Relaxed structures: Zr3Ti3Au2

One point defect at a time was put into Zr3Ti3Au2: Ti-on-Zr antisite (site 1 of 2); Zr vacancy (site 2 of 2); Au vacancy (site 2 of 2). The perfect cell has 32 atoms. Its lattice was held, and the atoms relaxed.

Zr3Ti3Au2 (Pmm2), relaxed in r2SCAN:
{"group": "Pmm2", "cell": {"a": 5.306, "b": 5.339, "c": 5.292}, "sites": [["Au", "1b", 0, 0.5, 0.257], ["Au", "1c", 0.5, 0, 0.7574], ["Ti", "1a", 0, 0, 0.5076], ["Ti", "2f", 0.2475, 0.5, 0.7518], ["Zr", "1a", 0, 0, 0.9986], ["Zr", "2h", 0.5, 0.2523, 0.2643]]}

Zr3Ti3Au2 (Pmm2), relaxed in PBEsol:
{"group": "Pmm2", "cell": {"a": 5.249, "b": 5.291, "c": 5.241}, "sites": [["Au", "1b", 0, 0.5, 0.2576], ["Au", "1c", 0.5, 0, 0.7567], ["Ti", "1a", 0, 0, 0.5077], ["Ti", "2f", 0.2475, 0.5, 0.7523], ["Zr", "1a", 0, 0, 0.9995], ["Zr", "2h", 0.5, 0.252, 0.2634]]}

A neutral Ti-on-Zr antisite (site 1 of 2) in Zr3Ti3Au2 (Pmm2), 32-atom cell, relaxed in r2SCAN:
{"group": "Imm2", "cell": {"a": 10.611, "b": 10.677, "c": 10.584}, "sites": [["Au", "4c", 0.2466, 0, 0.1206], ["Au", "4c", 0.2499, 0, 0.622], ["Au", "4d", 0, 0.2477, 0.8724], ["Au", "4d", 0, 0.2502, 0.3709], ["Ti", "2a", 0, 0, 0.2391], ["Ti", "2a", 0, 0, 0.7516], ["Ti", "2a", 0, 0, 0.9993], ["Ti", "2b", 0, 0.5, 0.2464], ["Ti", "2b", 0, 0.5, 0.7464], ["Ti", "8e", 0.1227, 0.2469, 0.123], ["Ti", "8e", 0.1241, 0.2497, 0.6239], ["Zr", "2a", 0, 0, 0.5002], ["Zr", "2b", 0, 0.5, 0.0015], ["Zr", "2b", 0, 0.5, 0.5006], ["Zr", "8e", 0.2478, 0.1256, 0.8692], ["Zr", "8e", 0.2497, 0.1262, 0.3683]]}

A neutral Ti-on-Zr antisite (site 1 of 2) in Zr3Ti3Au2 (Pmm2), 32-atom cell, relaxed in PBEsol:
{"group": "Imm2", "cell": {"a": 10.498, "b": 10.582, "c": 10.483}, "sites": [["Au", "4c", 0.2467, 0, 0.1208], ["Au", "4c", 0.25, 0.5, 0.1224], ["Au", "4d", 0, 0.2478, 0.8723], ["Au", "4d", 0, 0.2504, 0.3705], ["Ti", "2a", 0, 0, 0.239], ["Ti", "2a", 0, 0, 0.7515], ["Ti", "2a", 0, 0, 0.9992], ["Ti", "2b", 0, 0.5, 0.2463], ["Ti", "2b", 0, 0.5, 0.7463], ["Ti", "8e", 0.1227, 0.2473, 0.1229], ["Ti", "8e", 0.1242, 0.2497, 0.6237], ["Zr", "2a", 0, 0, 0.4997], ["Zr", "2b", 0, 0.5, 0.0009], ["Zr", "2b", 0, 0.5, 0.5003], ["Zr", "8e", 0.2478, 0.1255, 0.8696], ["Zr", "8e", 0.2495, 0.126, 0.3686]]}

A neutral Zr vacancy (site 2 of 2) in Zr3Ti3Au2 (Pmm2), 32-atom cell, relaxed in r2SCAN:
31
Lattice="-5.3055 -5.3386 -5.2918 5.3055 5.3386 -5.2918 5.3055 -5.3386 -5.2918" pbc="T T T"
Ti 5.342 -5.266 -13.163
Ti 6.594 -2.627 -11.873
Au 2.653 -5.367 -11.842
Ti 1.334 -2.627 -11.842
Ti 3.971 -2.627 -11.842
Zr 0.055 -10.6 -10.568
Zr 0.055 -5.331 -10.568
Zr 5.25 -5.331 -10.568
Zr 2.653 -7.961 -9.26
Au -0.1 -7.966 -9.216
Zr 2.653 -4.151 -9.171
Au 0.06 -2.627 -9.23
Au 5.245 -2.627 -9.23
Zr 7.958 -1.317 -9.21
Zr 2.653 -1.102 -9.17
Zr 7.958 1.345 -9.176
Ti 0.037 -5.326 -7.871
Ti 5.268 -5.326 -7.871
Ti 5.269 0.073 -7.871
Ti -1.285 -2.627 -6.679
Ti 1.339 -2.627 -6.66
Ti 3.966 -2.627 -6.66
Ti 6.591 -2.627 -6.679
Au 2.653 -5.38 -6.611
Au -2.653 -5.225 -6.55
Au 2.653 0.126 -6.61
Ti 4.017 2.712 -6.581
Zr -0.055 -5.261 -5.276
Au 0.1 -2.627 -3.925
Zr 2.653 -1.26 -3.884
Zr 2.653 1.402 -3.918

A neutral Zr vacancy (site 2 of 2) in Zr3Ti3Au2 (Pmm2), 32-atom cell, relaxed in PBEsol:
31
Lattice="-5.2489 -5.2912 -5.2414 5.2489 5.2912 -5.2414 5.2489 -5.2912 -5.2414" pbc="T T T"
Ti 5.289 -5.221 -13.04
Ti 6.523 -2.604 -11.753
Au 2.624 -5.324 -11.741
Ti 1.321 -2.604 -11.728
Ti 3.928 -2.604 -11.728
Zr 0.057 -10.507 -10.463
Zr 0.057 -5.283 -10.463
Zr 5.192 -5.283 -10.463
Zr 2.624 -7.888 -9.168
Au -0.103 -7.895 -9.124
Zr 2.624 -4.115 -9.092
Au 0.055 -2.603 -9.139
Au 5.194 -2.603 -9.139
Zr 7.873 -1.304 -9.125
Zr 2.624 -1.091 -9.091
Zr 7.873 1.334 -9.098
Ti 0.041 -5.277 -7.799
Ti 5.208 -5.277 -7.799
Ti 5.209 0.07 -7.798
Ti -1.272 -2.603 -6.611
Ti 1.325 -2.604 -6.592
Ti 3.924 -2.604 -6.592
Ti 6.521 -2.603 -6.611
Au 2.624 -5.337 -6.546
Au -2.624 -5.174 -6.499
Au 2.624 0.13 -6.545
Ti 3.975 2.688 -6.512
Zr -0.057 -5.216 -5.222
Au 0.103 -2.604 -3.883
Zr 2.624 -1.25 -3.856
Zr 2.624 1.388 -3.883

A neutral Au vacancy (site 2 of 2) in Zr3Ti3Au2 (Pmm2), 32-atom cell, relaxed in r2SCAN:
{"group": "Imm2", "cell": {"a": 10.611, "b": 10.677, "c": 10.584}, "sites": [["Au", "2a", 0, 0, 0.3737], ["Au", "2a", 0, 0, 0.8743], ["Au", "2b", 0, 0.5, 0.8658], ["Au", "8e", 0.2495, 0.2513, 0.1223], ["Ti", "4c", 0.2396, 0, 0.9994], ["Ti", "4c", 0.249, 0, 0.5003], ["Ti", "8e", 0.1239, 0.2519, 0.872], ["Ti", "8e", 0.131, 0.2386, 0.3749], ["Zr", "4c", 0.2455, 0.5, 0.2571], ["Zr", "4c", 0.2466, 0.5, 0.7493], ["Zr", "4d", 0, 0.1264, 0.6223], ["Zr", "4d", 0, 0.1278, 0.1218], ["Zr", "4d", 0, 0.3735, 0.1156], ["Zr", "4d", 0, 0.3758, 0.6006]]}

A neutral Au vacancy (site 2 of 2) in Zr3Ti3Au2 (Pmm2), 32-atom cell, relaxed in PBEsol:
{"group": "Imm2", "cell": {"a": 10.498, "b": 10.582, "c": 10.483}, "sites": [["Au", "2a", 0, 0, 0.3743], ["Au", "2a", 0, 0, 0.8745], ["Au", "2b", 0, 0.5, 0.8652], ["Au", "8e", 0.2497, 0.2512, 0.122], ["Ti", "4c", 0.2396, 0, 0.9994], ["Ti", "4c", 0.2483, 0, 0.5], ["Ti", "8e", 0.1244, 0.2513, 0.8718], ["Ti", "8e", 0.1303, 0.2393, 0.3747], ["Zr", "4c", 0.2415, 0.5, 0.2576], ["Zr", "4c", 0.2467, 0.5, 0.7496], ["Zr", "4d", 0, 0.126, 0.6237], ["Zr", "4d", 0, 0.1274, 0.1226], ["Zr", "4d", 0, 0.3736, 0.1145], ["Zr", "4d", 0, 0.376, 0.6002]]}
